Relaxed structures: TaMo3

Films of TaMo3 with (110) faces were cut to different thicknesses. Each has the bulk's composition, and bare surfaces. The in-plane lattice was held at the bulk's, and all atoms relaxed.

The (110) surface of TaMo3 (Fm-3m), 6.7 Å film, relaxed in r2SCAN:
12
Lattice="4.5001 0 0 0 6.3641 0 0 0 17.4701" pbc="T T F"
Mo 0 1.576 6.543
Ta 2.25 3.182 6.498
Mo 0 4.788 6.543
Mo 2.25 0 6.625
Ta 0 0 8.735
Mo 2.25 1.617 8.735
Mo 0 3.182 8.735
Mo 2.25 4.747 8.735
Mo 2.25 0 10.845
Mo 0 1.576 10.927
Mo 0 4.788 10.927
Ta 2.25 3.182 10.973

The (110) surface of TaMo3 (Fm-3m), 6.7 Å film, relaxed in PBEsol:
12
Lattice="4.4717 0 0 0 6.3239 0 0 0 17.4701" pbc="T T F"
Ta 2.236 3.162 6.509
Mo 2.236 0 6.633
Mo 0 1.567 6.565
Mo 0 4.757 6.565
Ta 0 0 8.735
Mo 2.236 1.606 8.735
Mo 0 3.162 8.735
Mo 2.236 4.717 8.735
Mo 2.236 0 10.837
Mo 0 1.567 10.905
Mo 0 4.757 10.905
Ta 2.236 3.162 10.961

The (110) surface of TaMo3 (Fm-3m), 8.9 Å film, relaxed in r2SCAN:
16
Lattice="4.5001 0 0 0 6.3641 0 0 0 19.7052" pbc="T T F"
Mo 0 1.581 6.54
Ta 2.25 3.182 6.51
Mo 0 4.783 6.54
Mo 2.25 0 6.627
Ta 0 0 8.743
Mo 2.25 1.601 8.727
Mo 0 3.182 8.695
Mo 2.25 4.763 8.727
Mo 2.25 0 11.01
Mo 0 1.581 10.978
Ta 2.25 3.182 10.963
Mo 0 4.783 10.978
Mo 0 3.182 13.078
Ta 0 0 13.195
Mo 2.25 1.601 13.165
Mo 2.25 4.763 13.165

The (110) surface of TaMo3 (Fm-3m), 8.9 Å film, relaxed in PBEsol:
16
Lattice="4.4717 0 0 0 6.3239 0 0 0 19.7052" pbc="T T F"
Ta 2.236 3.162 6.53
Mo 2.236 0 6.644
Mo 0 1.572 6.567
Mo 0 4.752 6.567
Mo 2.236 1.591 8.737
Mo 0 3.162 8.705
Mo 2.236 4.733 8.737
Ta 0 0 8.751
Mo 2.236 0 11
Mo 0 1.571 10.969
Ta 2.236 3.162 10.954
Mo 0 4.753 10.969
Mo 2.236 1.59 13.138
Mo 0 3.162 13.061
Mo 2.236 4.734 13.138
Ta 0 0 13.175

The (110) surface of TaMo3 (Fm-3m), 11.2 Å film, relaxed in r2SCAN:
20
Lattice="4.5001 0 0 0 6.3641 0 0 0 21.9402" pbc="T T F"
Mo 0 1.586 6.527
Ta 2.25 3.182 6.493
Mo 0 4.778 6.527
Mo 2.25 0 6.614
Ta 0 0 8.734
Mo 2.25 1.6 8.712
Mo 0 3.182 8.696
Mo 2.25 4.765 8.712
Mo 2.25 0 10.97
Mo 0 1.591 10.97
Ta 2.25 3.182 10.97
Mo 0 4.773 10.97
Ta 0 0 13.206
Mo 2.25 1.6 13.228
Mo 0 3.182 13.244
Mo 2.25 4.765 13.228
Mo 2.25 0 15.326
Mo 0 1.586 15.413
Ta 2.25 3.182 15.448
Mo 0 4.778 15.413

The (110) surface of TaMo3 (Fm-3m), 11.2 Å film, relaxed in PBEsol:
20
Lattice="4.4717 0 0 0 6.3239 0 0 0 21.9402" pbc="T T F"
Ta 2.236 3.162 6.522
Mo 2.236 0 6.641
Mo 0 1.576 6.563
Mo 0 4.748 6.563
Ta 0 0 8.749
Mo 2.236 1.59 8.728
Mo 0 3.162 8.71
Mo 2.236 4.734 8.728
Mo 2.236 0 10.97
Mo 0 1.58 10.97
Ta 2.236 3.162 10.97
Mo 0 4.744 10.97
Ta 0 0 13.192
Mo 2.236 1.59 13.212
Mo 0 3.162 13.23
Mo 2.236 4.734 13.212
Mo 2.236 0 15.299
Mo 0 1.576 15.378
Ta 2.236 3.162 15.418
Mo 0 4.748 15.378

The (110) surface of TaMo3 (Fm-3m), 13.4 Å film, relaxed in r2SCAN:
24
Lattice="4.5001 0 0 0 6.3641 0 0 0 24.1753" pbc="T T F"
Mo 0 1.583 6.524
Ta 2.25 3.182 6.491
Mo 0 4.781 6.524
Mo 2.25 0 6.609
Ta 0 0 8.722
Mo 2.25 1.601 8.702
Mo 0 3.182 8.69
Mo 2.25 4.763 8.702
Mo 2.25 0 10.972
Mo 0 1.591 10.961
Ta 2.25 3.182 10.966
Mo 0 4.773 10.961
Ta 0 0 13.21
Mo 2.25 1.591 13.214
Mo 0 3.182 13.203
Mo 2.25 4.773 13.214
Mo 2.25 0 15.485
Mo 0 1.581 15.474
Ta 2.25 3.182 15.453
Mo 0 4.783 15.474
Mo 0 3.182 17.566
Ta 0 0 17.684
Mo 2.25 1.599 17.651
Mo 2.25 4.765 17.651

The (110) surface of TaMo3 (Fm-3m), 13.4 Å film, relaxed in PBEsol:
24
Lattice="4.4717 0 0 0 6.3239 0 0 0 24.1753" pbc="T T F"
Ta 2.236 3.162 6.528
Mo 2.236 0 6.644
Mo 0 1.574 6.566
Mo 0 4.75 6.566
Ta 0 0 8.745
Mo 2.236 1.591 8.725
Mo 0 3.162 8.712
Mo 2.236 4.733 8.725
Mo 2.236 0 10.977
Mo 0 1.581 10.968
Ta 2.236 3.162 10.973
Mo 0 4.743 10.968
Ta 0 0 13.202
Mo 2.236 1.581 13.208
Mo 0 3.162 13.199
Mo 2.236 4.743 13.208
Ta 2.236 3.162 15.431
Mo 2.236 0 15.463
Mo 0 1.571 15.45
Mo 0 4.753 15.45
Mo 0 3.162 17.531
Ta 0 0 17.647
Mo 2.236 1.588 17.609
Mo 2.236 4.736 17.609
